Computed properties of Sc3BiS2 (Immm)

This crystal was modelled from Sc3BiTe2 (Immm) by replacing Te by S.

How was it computed?
Structure relaxed by r2SCAN in the program VASP. Relaxed separately: PBEsol (VASP) and the machine-learned potential PET-OMAD-S.

Computing times, on virtual CPUs of a shared Intel Xeon server
Method | k-points | One run
r2SCAN (VASP) | 10×10×10 | 2.9 min on 4 CPUs
PBEsol (VASP) | 10×10×10 | 4.1 min on 1 CPU
rSCAN (VASP) | 10×10×10 | 4.9 min on 2 CPUs
TASK (VASP) | 10×10×10 | 26 min on 2 CPUs
PET-OMAD-S | n/a | under 1 s on 1 CPU
One run is the wall time to compute the 6-atom cell from scratch, at fixed geometry with those k-points, plus any analysis of its bands, orbitals and charges, which differs between methods.

The formation energy's elemental references include the S8 molecule. The density of states is a broadened average over interpolated bands, and can be 20% or more from the value at the Fermi level itself.

Where are the atoms?
Orthorhombic, Immm (No. 71), with a = 3.850 Å, b = 5.597 Å, c = 11.641 Å
Sc 2d (0, 1/2, 0), 4j (1/2, 0, 0.1891)
S 4i (0, 0, 0.3378)
Bi 2a (0, 0, 0)

What does the calculation predict?
Property | Method and value
Formation energy (eV/atom) | r2SCAN gives −1.574, PBEsol gives −1.460, PET-OMAD-S gives −1.496
Volume per atom (Å³) | r2SCAN gives 20.91, PBEsol gives 20.11, PET-OMAD-S gives 20.08
Bulk modulus (GPa) | PET-OMAD-S gives 89
Density of states at E_F (states/eV per atom) | r2SCAN gives 0.50, PBEsol gives 0.49

It has no band gap in r2SCAN, and the states at the Fermi level are mainly Sc d.

What is known of its stability?
At 0 K, PET-OMAD-S finds no imaginary vibration in a supercell of 48 atoms.